Relaxed structures from a DFT study of interstitial Au in Ga2O3 (C2/m)

They can include metastable forms and reference structures, such as a clean host or a free molecule. Learned potentials proposed many of the starting structures, and made any amorphous part.

A periodic cell (AuGa32O48, charge +3), relaxed in r2SCAN:
81
Lattice="7.5168 1.5199 -5.6385 -6.1282 7.5993 -0.0024 4.7396 7.5993 5.6432" pbc="T T T"
O 3.397 6.097 -5.315
Ga 5.264 3.015 -4.644
Ga 5.23 6.076 -4.614
O 7.143 3.004 -4.328
O 1.094 7.595 -4.251
Ga 2.107 6.076 -3.965
Ga 2.061 9.121 -4.03
O 4.845 1.507 -3.509
O 4.85 4.536 -3.469
O 4.872 7.598 -3.485
Au 3.88 11.235 -2.689
O 2.738 9.487 -2.294
O 2.561 6.092 -2.171
O 8.769 7.521 -2.214
O 2.205 12.179 -2.194
O 2.692 3.052 -2.072
Ga -0.786 9.085 -1.766
Ga 5.357 4.596 -1.713
Ga -0.672 6.082 -1.664
Ga 5.398 7.66 -1.749
O 0.34 7.641 -1.49
Ga 5.451 13.554 -1.543
O 0.305 4.549 -1.377
O 6.341 6.111 -1.375
O 6.522 9.061 -1.425
O 0.144 10.625 -1.423
O 6.505 12.074 -1.316
Ga 8.415 9.055 -1.11
Ga 2.16 1.492 -1.015
Ga 2.181 4.564 -0.984
Ga 8.252 6.124 -0.979
Ga 2.162 7.565 -0.971
Ga 1.912 10.634 -0.83
Ga 5.909 10.523 -0.535
O -2.052 6.067 -0.416
O 4.057 7.707 -0.42
O -2.047 9.066 -0.418
O 10.226 9.09 -0.374
O 4.104 4.6 -0.268
O 4.063 13.62 -0.316
O 4.085 10.657 -0.186
O 1.984 3.016 0.334
O -4.106 7.603 0.332
O 8.151 7.579 0.347
O 1.956 9.097 0.338
O 8.067 10.61 0.319
O 2.089 6.048 0.395
O 1.99 12.177 0.356
Ga 4 6.24 0.856
Ga -2.153 7.491 0.935
Ga -2.046 10.577 0.85
Ga 3.918 15.175 1.034
Ga 3.816 9.185 1.129
Ga 3.887 12.17 1.125
O -0.229 7.511 1.23
O -0.38 4.607 1.341
O 5.868 9.276 1.255
O -0.213 10.684 1.295
O 5.797 6.119 1.39
O 5.879 12.101 1.373
Ga 0.506 3.056 1.494
Ga 6.807 7.672 1.631
Ga 0.73 6.036 1.684
Ga 0.57 9.079 1.725
Ga 0.696 12.217 1.693
Ga 7.002 10.689 1.862
O -2.065 8.98 2.096
O 3.588 7.593 2.158
O 3.56 13.688 2.221
O 3.464 10.67 2.27
O -2.807 11.512 2.435
O 1.234 9.087 3.421
O 1.19 12.174 3.429
O 1.106 15.223 3.403
Ga 4.039 7.561 3.95
Ga 4.021 10.636 4.003
O 5.021 9.106 4.197
O -1.134 13.602 4.179
Ga 0.873 10.649 4.542
Ga 0.787 13.681 4.556
O 2.685 10.62 5.303

A periodic cell (AuGa32O48, charge +1), relaxed in r2SCAN:
81
Lattice="7.5168 1.5199 -5.6385 -6.1282 7.5993 -0.0024 4.7396 7.5993 5.6432" pbc="T T T"
O 3.414 6.089 -5.299
Ga 5.249 3.006 -4.615
Ga 5.246 6.098 -4.608
O 7.145 2.98 -4.348
O 1.073 7.582 -4.304
Ga 2.068 6.067 -4.003
Ga 2.061 9.099 -3.982
O 4.899 1.483 -3.473
O 4.966 4.555 -3.475
O 4.907 7.618 -3.449
Au 3.758 11.382 -2.838
O 8.185 4.624 -2.277
O 2.623 3.033 -2.225
O 2.56 6.081 -2.237
O 8.724 7.559 -2.226
O 2.434 9.09 -2.175
Ga 5.454 4.558 -1.716
Ga -0.73 6.035 -1.703
Ga 5.363 7.595 -1.681
Ga -0.769 9.06 -1.711
O 0.288 4.534 -1.425
O 0.247 7.56 -1.415
O 0.19 10.581 -1.362
Ga 5.657 10.594 -1.394
O 6.362 6.105 -1.346
O 6.486 9.007 -1.309
O 6.484 12.204 -1.332
Ga 2.194 1.532 -1.054
Ga 2.207 4.566 -1.103
Ga 8.384 9.079 -1.068
Ga 8.263 6.118 -1.018
Ga 2.15 7.559 -1.038
Ga 2.033 10.547 -0.92
O 4.107 4.585 -0.411
O -2.06 6.083 -0.386
O 4.057 7.615 -0.359
O 10.215 9.092 -0.378
O 4.068 13.623 -0.425
O -2.047 9.13 -0.337
O 4.122 10.582 -0.286
O 1.994 3.082 0.254
O 2.054 6.053 0.32
O 8.141 10.628 0.335
O 2.03 12.132 0.304
O -4.082 7.636 0.385
O 8.176 7.574 0.353
O 2 9.084 0.376
Ga -2.062 10.721 0.886
Ga 3.961 6.111 1.001
Ga -2.145 7.54 0.985
Ga 3.922 12.131 1.021
Ga 3.92 15.167 1.02
Ga 3.902 9.104 1.07
O -0.371 4.648 1.279
O -0.244 7.552 1.303
O -0.216 10.685 1.328
Ga 0.464 3.066 1.372
O 5.863 6.105 1.375
O 5.825 9.127 1.39
O 5.825 12.137 1.365
Ga 0.753 6.064 1.645
Ga 6.844 7.627 1.67
Ga 0.649 9.106 1.682
Ga 6.84 10.634 1.678
Ga 0.748 12.202 1.675
O 3.665 4.582 2.137
O 3.549 7.586 2.2
O -2.058 9.021 2.249
O 3.492 10.632 2.193
O 3.54 13.644 2.161
O 1.14 9.105 3.439
O 1.215 12.178 3.437
O 1.19 15.216 3.445
Ga 4.014 10.626 3.934
Ga -2.08 12.163 3.938
Ga 4.045 7.595 3.966
O 5.032 9.122 4.239
O -1.087 13.68 4.257
Ga 0.862 10.655 4.582
Ga 0.806 13.693 4.586
O 2.709 10.629 5.272

A periodic cell (AuGa32O48, charge +2, atomic moments summing to 0.9 μB), relaxed in r2SCAN:
81
Lattice="7.5168 1.5199 -5.6385 -6.1282 7.5993 -0.0024 4.7396 7.5993 5.6432" pbc="T T T"
O 3.404 6.092 -5.312
Ga 5.275 3.009 -4.652
Ga 5.238 6.081 -4.598
O 7.155 2.974 -4.311
O 1.055 7.567 -4.29
Ga 8.057 4.529 -4.067
Ga 2.065 6.051 -4.012
Ga 2.047 9.073 -3.959
O 4.816 1.506 -3.513
O 4.843 4.524 -3.495
O 4.907 7.605 -3.444
Au 4.047 11.188 -2.552
O 2.519 6.07 -2.229
O 8.738 7.508 -2.232
O 2.448 9.156 -2.158
O 2.281 12.111 -2.181
O 2.646 3.043 -2.032
Ga -0.815 9.072 -1.755
Ga 5.349 4.602 -1.733
Ga -0.708 6.06 -1.678
Ga 5.381 7.653 -1.672
O 0.258 7.604 -1.462
O 0.119 10.624 -1.468
O 0.294 4.54 -1.397
O 6.369 6.099 -1.421
O 6.494 9.09 -1.403
O 6.492 12.142 -1.364
Ga 8.397 9.045 -1.139
Ga 2.181 4.603 -0.994
Ga 8.259 6.089 -0.998
Ga 2.151 7.586 -1.039
Ga 2.172 1.493 -0.947
Ga 1.88 10.559 -0.868
Ga 5.979 10.592 -0.482
O 4.083 4.612 -0.368
O -2.062 6.06 -0.392
O -2.054 9.095 -0.378
O 10.202 9.107 -0.379
O 4.075 13.616 -0.376
O 4.053 7.652 -0.348
O 4.1 10.645 -0.281
O 2.05 6.064 0.345
O 8.155 7.572 0.333
O 8.025 10.624 0.317
O 2 12.147 0.331
O 2.025 3.026 0.432
O -4.094 7.613 0.407
O 1.94 9.099 0.396
Ga -2.066 10.697 0.897
Ga 3.942 6.103 1.038
Ga -2.137 7.51 0.977
Ga 3.901 15.167 1.015
Ga 3.8 9.104 1.096
Ga 3.868 12.154 1.071
O -0.229 7.483 1.235
O -0.194 10.712 1.23
O -0.369 4.551 1.337
O 5.842 6.151 1.349
O 5.866 9.267 1.277
O 5.873 12.045 1.306
Ga 6.822 7.677 1.646
Ga 0.725 6.006 1.651
Ga 0.507 9.086 1.724
Ga 0.696 12.237 1.673
Ga 7.007 10.658 1.899
O -1.936 9.057 2.082
O 3.65 4.545 2.176
O 3.58 7.595 2.217
O 3.514 10.639 2.215
O 3.552 13.657 2.189
O 1.187 9.1 3.422
O 1.206 12.196 3.415
O 1.124 15.241 3.433
Ga 4.06 7.585 3.987
Ga 4.021 10.629 3.976
Ga -2.076 12.114 3.973
O 5.037 9.125 4.248
O -1.1 13.656 4.269
Ga 0.869 10.677 4.523
Ga 0.798 13.692 4.58
O 2.679 10.606 5.276

A periodic cell (AuGa32O48, charge +4, atomic moments summing to 0.9 μB), relaxed in r2SCAN:
81
Lattice="7.5168 1.5199 -5.6385 -6.1282 7.5993 -0.0024 4.7396 7.5993 5.6432" pbc="T T T"
O 3.397 6.093 -5.334
Ga 5.273 3.006 -4.65
Ga 5.228 6.058 -4.627
O 7.146 2.997 -4.316
O 1.09 7.581 -4.253
Ga 2.114 6.065 -3.979
Ga 2.054 9.106 -4.031
O 4.823 1.509 -3.503
O 4.823 4.525 -3.483
O 4.871 7.582 -3.49
Au 3.912 11.188 -2.617
O 2.715 9.463 -2.277
O 2.555 6.091 -2.181
O 8.759 7.52 -2.222
O 2.241 12.151 -2.201
O 2.718 3.046 -2.027
Ga 5.403 7.669 -1.756
Ga -0.821 9.086 -1.753
Ga 5.331 4.613 -1.728
Ga -0.664 6.082 -1.682
O 0.322 7.653 -1.483
O 6.494 9.122 -1.461
Ga 5.463 13.563 -1.528
O 0.308 4.546 -1.392
O 6.345 6.113 -1.395
O 0.102 10.635 -1.418
O 6.514 12.073 -1.341
Ga 8.42 9.056 -1.123
Ga 2.145 1.487 -0.986
Ga 2.171 4.577 -0.973
Ga 8.25 6.126 -0.985
Ga 2.158 7.575 -0.999
Ga 1.859 10.63 -0.833
O -2.046 6.05 -0.433
O 4.061 7.728 -0.428
O 10.226 9.09 -0.372
Ga 5.97 10.565 -0.433
O 4.101 4.63 -0.263
O -2.05 9.074 -0.338
O 4.06 13.621 -0.32
O 4.105 10.687 -0.216
O -4.099 7.596 0.345
O 8.139 7.592 0.33
O 1.96 9.106 0.329
O 8.05 10.603 0.31
O 1.976 12.172 0.339
O 1.994 3.013 0.364
O 2.087 6.062 0.387
Ga 4.004 6.271 0.849
Ga -2.054 10.636 0.844
Ga -2.145 7.438 0.911
Ga 3.916 15.181 1.031
Ga 3.823 9.182 1.11
Ga 3.878 12.18 1.112
O -0.238 7.52 1.248
O -0.383 4.599 1.338
O 5.882 9.287 1.26
O -0.235 10.672 1.317
O 5.8 6.132 1.388
O 5.9 12.069 1.353
Ga 0.504 3.051 1.495
Ga 6.819 7.677 1.643
Ga 0.725 6.035 1.672
Ga 0.601 9.079 1.713
Ga 0.682 12.218 1.681
Ga 7.055 10.684 1.905
O 3.583 7.607 2.154
O -2.088 8.911 2.159
O 3.47 10.669 2.244
O 3.554 13.689 2.208
O -2.805 11.464 2.464
O 1.246 9.087 3.416
O 1.205 12.177 3.411
O 1.127 15.236 3.417
Ga 4.036 7.565 3.946
Ga 4.021 10.635 3.989
O 5.021 9.109 4.199
O -1.129 13.611 4.168
Ga 0.885 10.656 4.525
Ga 0.789 13.677 4.543
O 2.688 10.608 5.294

A periodic cell (AuGa32O48, charge +4, atomic moments summing to 0.9 μB), relaxed in r2SCAN:
81
Lattice="7.5168 1.5199 -5.6385 -6.1282 7.5993 -0.0024 4.7396 7.5993 5.6432" pbc="T T T"
O 3.491 6.117 -5.207
Ga 5.36 3.018 -4.583
Ga 5.341 6.107 -4.561
O 7.238 3.02 -4.246
O 1.091 7.575 -4.206
Ga 2.099 9.101 -3.965
Ga 2.163 6.105 -3.93
O 4.959 1.469 -3.473
O 4.962 4.542 -3.462
O 4.978 7.688 -3.478
O 2.704 12.256 -2.344
O 2.667 3.057 -2.166
O 2.649 6.097 -2.162
O 8.768 7.429 -2.205
O 2.637 9.097 -2.215
Ga 10.099 6.022 -2.078
Ga 5.384 4.493 -1.701
Ga -0.726 6.04 -1.673
Ga 5.335 7.702 -1.718
Ga -0.651 9.096 -1.716
Ga 5.63 10.695 -1.689
O 0.306 4.549 -1.412
O 6.208 6.109 -1.37
O 0.298 7.545 -1.446
O 6.518 9.097 -1.415
O 0.343 10.631 -1.401
O 6.527 12.255 -1.356
Ga 2.2 4.58 -1.067
Ga 2.269 10.591 -1.136
Ga 2.235 1.56 -1.041
Ga 2.181 7.601 -1.043
Ga 8.389 9.154 -1.03
Ga 7.917 6.193 -0.845
O 10.245 9.076 -0.388
O -1.937 9.165 -0.359
O 4.221 10.634 -0.438
O 4.136 4.562 -0.317
O -1.978 6.132 -0.313
O 4.102 7.648 -0.346
O 4.191 13.728 -0.286
O 2.178 12.16 0.006
O 2.064 3.075 0.334
O 2.077 9.165 0.343
O 2.069 6.074 0.366
O 8.112 7.6 0.402
O -4.04 7.715 0.424
O 8.208 10.589 0.391
Ga 4.251 12.138 0.794
Ga 3.98 6.146 0.903
Ga -2.166 10.642 0.89
Ga 3.954 9.109 1.019
Ga 3.968 15.219 0.969
Ga -2.098 7.676 1.051
O -0.292 4.598 1.394
O -0.195 7.702 1.397
O 5.842 9.137 1.411
O 5.972 12.147 1.435
Ga 0.659 3.044 1.538
O 5.862 6.013 1.608
Ga 0.684 6.128 1.601
O 0.007 10.949 1.609
Ga 0.803 9.225 1.712
Ga 6.919 10.602 1.73
Ga 6.812 7.618 1.794
Au 1.655 12.183 1.857
O 3.565 10.715 2.136
O 3.727 4.573 2.183
O 3.628 7.56 2.192
O -2.341 9.255 2.173
O 3.358 13.435 2.165
Ga -0.753 12.226 3.136
O 1.268 9.137 3.482
O 1.281 15.231 3.509
O 1.124 12.211 3.704
Ga 4.112 7.559 3.979
Ga 4.056 10.621 3.968
O 5.064 9.119 4.24
O -0.991 13.677 4.299
Ga 0.872 10.573 4.796
Ga 0.866 13.833 4.82
O 2.762 10.635 5.311

A periodic cell (AuGa32O48, charge +4, atomic moments summing to 0.9 μB), relaxed in r2SCAN:
81
Lattice="7.5168 1.5199 -5.6385 -6.1282 7.5993 -0.0024 4.7396 7.5993 5.6432" pbc="T T T"
Ga 5.233 3.007 -4.626
Ga 5.198 6.006 -4.55
O 7.131 3.021 -4.287
O 1.049 7.478 -4.151
Ga 2.338 6.103 -4.102
Ga 8.133 4.548 -4.022
Ga 1.973 9.106 -3.979
O 4.886 1.456 -3.518
O 4.738 4.513 -3.436
O 4.653 7.524 -3.38
Ga 0.278 6.125 -2.624
O 2.489 12.161 -2.259
O 2.536 3.033 -2.226
O 2.301 6.084 -2.218
O 8.51 7.591 -2.203
O 2.581 9.156 -2.242
Ga 5.465 7.591 -1.754
Ga 5.443 4.487 -1.747
Ga -0.878 9.069 -1.725
Ga 5.379 10.654 -1.673
O 0.31 7.633 -1.459
O 6.362 9.132 -1.42
O 0.223 10.548 -1.416
O 6.416 12.153 -1.384
O 0.246 4.665 -1.329
O 6.319 6.037 -1.286
Ga 2.274 4.476 -1.06
Ga 8.242 6.041 -1.083
Ga 2.281 7.721 -1.066
Ga 8.246 9.142 -1.062
Ga 2.137 10.65 -1.111
Ga 2.146 1.527 -1.035
O 4.071 13.679 -0.484
O 4.1 4.597 -0.382
O 4.108 7.575 -0.368
O 10.202 9.096 -0.424
O 4.061 10.63 -0.367
O -2.117 9.148 -0.344
O -2.072 6.103 -0.151
Au -0.118 6.104 0.117
O 8.202 13.67 0.189
O 1.872 6.108 0.312
O -4.216 7.609 0.34
O 8.118 7.608 0.265
O 8.086 10.629 0.316
O 2.008 12.116 0.259
O 2 3.113 0.354
O 2.013 9.077 0.361
Ga 4.407 6.09 0.79
Ga 3.876 12.152 0.894
Ga 3.856 15.196 0.864
Ga 3.904 9.157 1.041
Ga -2.226 10.621 1.009
Ga -2.466 7.614 1.157
O -0.506 7.579 1.39
O 5.798 9.098 1.395
O -0.344 10.673 1.39
O -0.481 4.497 1.503
O 6.042 6.087 1.519
O 5.809 12.284 1.509
Ga 0.59 9.081 1.596
Ga 6.762 10.663 1.647
Ga 6.965 7.681 1.698
Ga 0.824 12.089 1.665
O 3.5 13.672 2.042
O 3.53 4.747 2.16
Ga 2.176 6.1 2.155
O 3.525 7.451 2.193
O -2.66 9.19 2.214
O 3.572 10.682 2.167
O 1.15 9.065 3.349
O 1.276 12.109 3.418
O 1.245 15.246 3.468
Ga 4.109 7.64 4.018
Ga 3.918 10.703 3.955
Ga -2.011 12.176 3.977
O 5.002 9.207 4.214
O -1.044 13.7 4.28
Ga 0.819 10.579 4.509
Ga 0.891 13.674 4.467
O 2.657 10.592 5.289

A periodic cell (AuGa32O48, charge +3), relaxed in r2SCAN:
81
Lattice="7.5168 1.5199 -5.6385 -6.1282 7.5993 -0.0024 4.7396 7.5993 5.6432" pbc="T T T"
O 3.391 6.083 -5.336
Ga 5.315 3.062 -4.604
Ga 5.314 6.089 -4.607
O 7.226 3.074 -4.305
O 1.173 7.64 -4.321
Ga 2.102 6.091 -3.953
Ga 2.102 9.176 -3.951
Ga 8.215 4.577 -3.924
O 4.881 4.575 -3.479
O 4.865 7.595 -3.466
O 4.953 1.547 -3.448
O 2.61 2.981 -2.175
O 2.559 6.094 -2.193
O 8.768 7.582 -2.171
O 2.629 9.175 -2.203
O 2.657 12.156 -2.189
Ga 5.4 4.58 -1.727
Ga 5.443 7.571 -1.736
Ga -0.736 9.182 -1.674
Ga 5.414 10.577 -1.705
O 6.439 6.068 -1.424
O 0.29 10.684 -1.409
O 0.399 4.553 -1.274
Ga -0.396 6.178 -1.323
O 0.393 7.775 -1.284
O 6.416 9.079 -1.344
O 6.339 12.115 -1.338
Ga 2.273 7.645 -1.08
Ga 2.284 4.559 -1.05
Ga 8.334 6.068 -1.046
Ga 8.323 9.094 -1.046
Ga 2.188 10.655 -1.049
Ga 2.153 1.608 -0.926
O 4.107 4.531 -0.367
O 4.112 7.571 -0.411
O -2.094 9.049 -0.399
O 10.213 9.16 -0.352
O -1.971 6.076 -0.3
O 4.141 10.598 -0.287
O 4.116 13.673 -0.31
O 2.02 6.094 0.346
O -4.143 7.627 0.269
O 8.161 10.6 0.344
O 1.992 12.156 0.291
O 2.019 3.041 0.381
O 8.199 7.562 0.379
O 2.101 9.182 0.38
Ga 3.983 8.998 0.879
Ga 4.144 12.148 0.863
Ga 3.845 6.054 1.03
Ga -2.184 7.572 1.026
Ga -2.267 10.576 1.05
Ga 4.003 15.297 1.003
O 5.732 6.072 1.26
O -0.382 10.463 1.277
Ga 0.418 12.055 1.322
O -0.302 4.56 1.416
O -0.283 7.548 1.399
O 5.93 12.114 1.417
O 5.81 9.104 1.465
Ga 6.776 7.543 1.563
Ga 0.735 6.05 1.713
Ga 0.746 9.049 1.656
Ga 6.907 10.588 1.699
O 3.516 7.64 2.144
O 3.554 4.524 2.171
O -2.624 9.053 2.183
O 4.021 13.842 2.325
O 3.344 11.194 2.394
Au 2.36 12.941 2.83
O 0.705 12.018 3.325
O 1.35 14.688 3.263
O 1.178 9.093 3.435
Ga 3.94 7.649 3.918
Ga -2.128 12.132 3.931
Ga 4.081 10.693 4.069
O 5.046 9.128 4.152
O -1.229 13.715 4.208
Ga 0.732 10.539 4.627
Ga 0.544 13.678 4.77
O 2.662 10.674 5.258

A periodic cell (AuGa32O48, charge +3), relaxed in r2SCAN:
81
Lattice="7.5168 1.5199 -5.6385 -6.1282 7.5993 -0.0024 4.7396 7.5993 5.6432" pbc="T T T"
O 3.496 6.123 -5.202
Ga 5.362 3.024 -4.597
Ga 5.351 6.107 -4.565
O 7.24 3.036 -4.24
O 1.092 7.579 -4.198
Ga 2.094 9.11 -3.975
Ga 2.162 6.103 -3.931
O 4.969 1.476 -3.471
O 4.968 4.545 -3.463
O 4.987 7.684 -3.466
O 2.708 12.267 -2.332
O 2.657 3.042 -2.172
O 2.64 6.101 -2.16
O 8.791 7.415 -2.178
O 2.624 9.108 -2.223
Ga 4.016 13.588 -2.026
Ga 5.374 4.503 -1.694
Ga -0.711 6.04 -1.654
Ga 5.337 7.712 -1.7
Ga -0.647 9.106 -1.713
Ga 5.646 10.713 -1.7
O 0.317 4.548 -1.382
O 6.212 6.115 -1.378
O 0.299 7.556 -1.433
O 6.527 9.104 -1.419
O 0.343 10.645 -1.404
O 6.513 12.296 -1.407
Ga 2.212 4.573 -1.061
Ga 2.282 10.603 -1.129
Ga 2.24 1.542 -1.047
Ga 2.181 7.614 -1.042
Ga 8.4 9.148 -1.025
Ga 7.922 6.172 -0.847
O 4.234 10.635 -0.458
O 10.246 9.074 -0.374
O -1.939 9.159 -0.36
O 4.112 4.562 -0.33
O -1.977 6.129 -0.306
O 4.081 7.668 -0.349
O 4.213 13.707 -0.246
O 2.199 12.157 0.01
O 2.075 3.06 0.332
O 2.071 9.186 0.335
O 2.057 6.08 0.363
O 8.117 7.575 0.408
O -4.034 7.701 0.422
O 8.21 10.597 0.383
Ga 4.252 12.098 0.837
Ga 3.941 6.186 0.932
Ga -2.137 10.645 0.895
Ga 3.962 9.112 1.045
Ga 3.955 15.195 0.996
Ga -2.096 7.671 1.058
O -0.282 4.603 1.407
O -0.188 7.699 1.407
O 5.868 9.097 1.386
O 6.004 12.139 1.409
Ga 0.681 3.054 1.541
Ga 0.703 6.132 1.633
O 5.72 6.061 1.572
O -0.033 10.94 1.577
Ga 0.804 9.241 1.707
Ga 6.912 10.572 1.722
Ga 6.778 7.552 1.778
Au 1.674 12.191 1.846
O 3.71 10.668 2.134
O 3.672 4.561 2.18
O 3.499 7.608 2.21
O -2.358 9.244 2.167
O 3.406 13.441 2.191
Ga -0.738 12.281 3.033
O 1.238 9.152 3.485
O 1.275 15.207 3.497
O 1.113 12.221 3.696
Ga 4.093 7.557 3.956
Ga 4.083 10.608 3.955
O 5.071 9.095 4.266
O -1.01 13.672 4.284
Ga 0.851 10.593 4.779
Ga 0.852 13.82 4.812
O 2.764 10.641 5.294

A periodic cell (AuGa64O96, charge +3), relaxed in r2SCAN:
161
Lattice="0 -12.1589 0 10.8679 0 5.6456 -2.7772 -6.0795 11.2817" pbc="T T T"
Ga 0.418 -12.271 1.33
O -0.275 -4.619 1.397
O -0.279 -7.648 1.452
Ga 0.664 -9.187 1.564
Ga 0.732 -6.127 1.688
Ga 0.731 -3.115 1.675
O 3.54 -7.579 2.204
O 3.536 -4.512 2.171
O 4.013 -10.47 2.329
O 3.355 -0.959 2.385
Au 2.366 -11.382 2.832
O 0.72 -12.309 3.327
O 1.358 -9.649 3.276
O 1.204 -3.057 3.443
O 1.206 -6.128 3.469
Ga 4.014 -7.519 3.97
Ga 4.008 -4.508 3.954
Ga 4.071 -1.446 4.08
O 5.018 -6.015 4.246
O 5.016 -2.984 4.184
Ga 4.341 -10.523 4.32
O 5.13 -12.145 4.365
O 5.131 -8.931 4.355
Ga 0.731 -13.77 4.64
Ga 7.023 -12.16 4.599
Ga 7.032 -9.038 4.587
Ga 6.941 -6.047 4.603
Ga 0.824 -4.563 4.598
Ga 6.937 -3.044 4.6
Ga 0.551 -10.632 4.798
Ga 0.772 -7.489 4.757
O 2.649 -13.62 5.269
O 8.852 -12.169 5.289
O 8.855 -9.1 5.291
O 2.665 -7.637 5.266
O 8.852 -6.075 5.305
O 2.7 -4.549 5.287
O 8.809 -3.075 5.292
O 2.773 -10.627 5.361
O 0.61 -12.144 5.979
O 6.756 -10.627 5.999
O 0.609 -9.093 5.959
O 6.802 -7.557 5.997
O 0.652 -6.046 6.04
O 6.758 -4.558 5.984
O 0.639 -3.046 6.008
O 6.757 -1.539 5.995
Ga 2.539 -12.146 6.706
Ga 8.587 -10.638 6.688
Ga 2.573 -9.126 6.697
Ga 8.67 -7.589 6.687
Ga 2.561 -6.06 6.709
Ga 8.669 -4.587 6.687
Ga 2.53 -3.035 6.693
Ga 8.583 -1.598 6.698
O 10.482 -10.655 6.922
O 10.486 -1.698 6.94
O -1.689 -13.686 7.035
O -1.665 -10.626 6.996
O 4.467 -9.132 7.043
O -1.674 -7.577 7.006
O 4.447 -6.095 7.012
O -1.692 -4.553 7.03
O 4.435 -3.03 6.977
O 4.443 -12.152 7.052
Ga -0.698 -15.2 7.324
Ga 5.438 -13.68 7.325
Ga -0.721 -12.164 7.333
Ga -0.716 -9.099 7.343
Ga 5.476 -7.604 7.301
Ga -0.701 -6.058 7.337
Ga 5.433 -4.558 7.295
Ga 5.471 -10.649 7.362
O 2.153 -13.669 7.833
O 8.307 -12.197 7.824
O 2.111 -10.627 7.84
O 8.258 -9.108 7.829
O 2.163 -7.609 7.825
O 2.171 -4.551 7.846
O 8.312 -6.096 7.857
O 8.258 -3.103 7.859
O -0.189 -15.205 9.091
O 5.937 -13.678 9.086
O -0.208 -12.167 9.082
O 5.954 -10.643 9.118
O -0.2 -9.109 9.099
O 5.91 -7.609 9.083
O -0.153 -6.089 9.082
O 5.893 -4.562 9.069
Ga 2.661 -13.675 9.6
Ga 8.719 -12.205 9.607
Ga 2.666 -10.659 9.581
Ga 8.688 -9.101 9.6
Ga 2.679 -7.615 9.583
Ga 8.799 -6.104 9.62
Ga 2.685 -4.552 9.598
Ga 8.744 -3.098 9.623
O 3.654 -15.189 9.889
O 9.711 -13.726 9.94
O 3.657 -12.163 9.894
O 9.656 -10.633 9.88
O 3.635 -9.139 9.921
O 9.821 -7.65 9.87
O 3.634 -6.09 9.919
O 9.796 -4.587 9.918
Ga -0.571 -16.726 10.216
Ga 5.562 -15.2 10.236
Ga -0.566 -13.683 10.235
Ga -0.598 -10.659 10.217
Ga -0.606 -7.594 10.223
Ga 5.568 -6.08 10.227
Ga 5.559 -12.166 10.261
Ga 5.55 -9.12 10.255
O 1.351 -16.728 10.947
O 7.436 -15.212 10.941
O 1.326 -13.67 10.917
O 1.314 -10.677 10.881
O 7.462 -6.091 10.918
O 7.438 -12.157 10.955
O 7.432 -9.106 10.953
O 1.353 -7.628 10.965
O 5.396 -13.665 11.631
O -0.735 -12.167 11.638
O 5.394 -7.607 11.622
O -0.792 -6.088 11.566
O 5.391 -4.562 11.618
O -0.687 -15.253 11.66
O 5.369 -10.625 11.654
O -0.698 -9.081 11.66
Ga 1.374 -6.088 12.127
Ga 1.197 -9.239 12.158
Ga 1.231 -15.103 12.288
Ga 7.27 -13.675 12.336
Ga 1.142 -12.158 12.327
Ga 7.266 -10.636 12.343
Ga 7.277 -7.596 12.319
Ga 7.271 -4.549 12.313
O 3.12 -15.15 12.629
O 3.038 -12.131 12.653
O 3.008 -9.069 12.7
O 3.15 -6.083 12.682
Ga 4.088 -13.622 12.949
Ga 4.102 -16.678 12.96
Ga 4.033 -10.613 12.952
Ga 4.127 -7.609 12.966
O 6.898 -15.196 13.486
O 6.942 -12.153 13.502
O 6.926 -9.108 13.49
O 6.88 -6.072 13.456
O 4.52 -16.679 14.742
O 4.579 -13.611 14.711
O 4.521 -10.617 14.714
O 4.572 -7.606 14.735
Ga 7.399 -15.195 15.246
Ga 7.363 -6.067 15.211
Ga 7.399 -12.158 15.277
Ga 7.359 -9.111 15.272
O 8.393 -16.724 15.522
O 8.367 -7.582 15.534
O 8.398 -13.685 15.592
O 8.387 -10.621 15.558
